Relaxed structures: Hf2Zr2TiN5

In Hf2Zr2TiN5, every Hf atom was replaced by Nb or Mo. Each began in the structure of Hf2Zr2TiN5, and the atoms and the lattice relaxed within its symmetry.

Hf2Zr2TiN5 (R-3m), relaxed in SCAN (VASP):
{"group": "R-3m", "cell": {"a": 3.176, "c": 38.776}, "sites": [["Hf", "6c", 0, 0, 0.3966], ["N", "3b", 0, 0, 0.5], ["N", "6c", 0, 0, 0.0962], ["N", "6c", 0, 0, 0.3021], ["Ti", "3a", 0, 0, 0], ["Zr", "6c", 0, 0, 0.2008]]}

Hf2Zr2TiN5 (R-3m), relaxed in WC (SIESTA):
{"group": "R-3m", "cell": {"a": 3.172, "c": 38.746}, "sites": [["Hf", "6c", 0, 0, 0.3968], ["N", "3b", 0, 0, 0.5], ["N", "6c", 0, 0, 0.0966], ["N", "6c", 0, 0, 0.3025], ["Ti", "3a", 0, 0, 0], ["Zr", "6c", 0, 0, 0.2008]]}

Nb2Zr2TiN5 (R-3m), unstable to distortion according to a learned potential, relaxed in SCAN (VASP):
{"group": "R-3m", "cell": {"a": 3.139, "c": 38.545}, "sites": [["N", "3b", 0, 0, 0.5], ["N", "6c", 0, 0, 0.0966], ["N", "6c", 0, 0, 0.3032], ["Nb", "6c", 0, 0, 0.3971], ["Ti", "3a", 0, 0, 0], ["Zr", "6c", 0, 0, 0.2019]]}

Nb2Zr2TiN5 (R-3m), unstable to distortion according to a learned potential, relaxed in WC (SIESTA):
{"group": "R-3m", "cell": {"a": 3.13, "c": 38.458}, "sites": [["N", "3b", 0, 0, 0.5], ["N", "6c", 0, 0, 0.0964], ["N", "6c", 0, 0, 0.3033], ["Nb", "6c", 0, 0, 0.3969], ["Ti", "3a", 0, 0, 0], ["Zr", "6c", 0, 0, 0.2018]]}

Mo2Zr2TiN5 (R-3m), unstable to distortion according to a learned potential, relaxed in SCAN (VASP):
{"group": "R-3m", "cell": {"a": 3.126, "c": 37.905}, "sites": [["Mo", "6c", 0, 0, 0.3965], ["N", "3b", 0, 0, 0.5], ["N", "6c", 0, 0, 0.096], ["N", "6c", 0, 0, 0.3038], ["Ti", "3a", 0, 0, 0], ["Zr", "6c", 0, 0, 0.2023]]}

Mo2Zr2TiN5 (R-3m), unstable to distortion according to a learned potential, relaxed in WC (SIESTA):
{"group": "R-3m", "cell": {"a": 3.113, "c": 37.915}, "sites": [["Mo", "6c", 0, 0, 0.3963], ["N", "3b", 0, 0, 0.5], ["N", "6c", 0, 0, 0.0954], ["N", "6c", 0, 0, 0.3036], ["Ti", "3a", 0, 0, 0], ["Zr", "6c", 0, 0, 0.2021]]}

Nb2Zr2TiN5 (R-3m), held on the lattice of Hf2Zr2TiN5, relaxed in PBEsol (Quantum ESPRESSO):
{"group": "R-3m", "cell": {"a": 3.164, "c": 38.587}, "sites": [["N", "3b", 0, 0, 0.5], ["N", "6c", 0, 0, 0.0964], ["N", "6c", 0, 0, 0.303], ["Nb", "6c", 0, 0, 0.3971], ["Ti", "3a", 0, 0, 0], ["Zr", "6c", 0, 0, 0.2019]]}

Nb2Zr2TiN5 (R-3m), held on the lattice of Hf2Zr2TiN5, relaxed in SCAN (VASP):
{"group": "R-3m", "cell": {"a": 3.176, "c": 38.777}, "sites": [["N", "3b", 0, 0, 0.5], ["N", "6c", 0, 0, 0.0966], ["N", "6c", 0, 0, 0.3031], ["Nb", "6c", 0, 0, 0.3972], ["Ti", "3a", 0, 0, 0], ["Zr", "6c", 0, 0, 0.2019]]}

Nb2Zr2TiN5 (R-3m), held on the lattice of Hf2Zr2TiN5, relaxed in WC (SIESTA):
{"group": "R-3m", "cell": {"a": 3.172, "c": 38.747}, "sites": [["N", "3b", 0, 0, 0.5], ["N", "6c", 0, 0, 0.0964], ["N", "6c", 0, 0, 0.3031], ["Nb", "6c", 0, 0, 0.397], ["Ti", "3a", 0, 0, 0], ["Zr", "6c", 0, 0, 0.2019]]}
